Relaxed structures: MnFeNi6

Hydrostatic pressure was applied to MnFeNi6. The atoms and the lattice relaxed at each pressure.

MnFeNi6 (P4/mmm), at 2 GPa, spin-polarized, relaxed in PBEsol (VASP):
{"group": "P4/mmm", "cell": {"a": 3.486, "c": 13.984}, "sites": [["Fe", "2g", 0, 0, 0.3752], ["Mn", "2g", 0, 0, 0.1252], ["Ni", "2e", 0, 0.5, 0.5], ["Ni", "2f", 0, 0.5, 0], ["Ni", "2h", 0.5, 0.5, 0.1264], ["Ni", "2h", 0.5, 0.5, 0.3763], ["Ni", "4i", 0, 0.5, 0.2529]]}

MnFeNi6 (P4/mmm), at 4 GPa, spin-polarized, relaxed in PBEsol (VASP):
{"group": "P4/mmm", "cell": {"a": 3.475, "c": 13.941}, "sites": [["Fe", "2g", 0, 0, 0.3752], ["Mn", "2g", 0, 0, 0.1252], ["Ni", "2e", 0, 0.5, 0.5], ["Ni", "2f", 0, 0.5, 0], ["Ni", "2h", 0.5, 0.5, 0.1263], ["Ni", "2h", 0.5, 0.5, 0.3762], ["Ni", "4i", 0, 0.5, 0.2528]]}

MnFeNi6 (P4/mmm), at 8 GPa, spin-polarized, relaxed in PBEsol (VASP):
{"group": "P4/mmm", "cell": {"a": 3.456, "c": 13.859}, "sites": [["Fe", "2g", 0, 0, 0.3752], ["Mn", "2g", 0, 0, 0.1251], ["Ni", "2e", 0, 0.5, 0.5], ["Ni", "2f", 0, 0.5, 0], ["Ni", "2h", 0.5, 0.5, 0.1262], ["Ni", "2h", 0.5, 0.5, 0.3761], ["Ni", "4i", 0, 0.5, 0.2525]]}
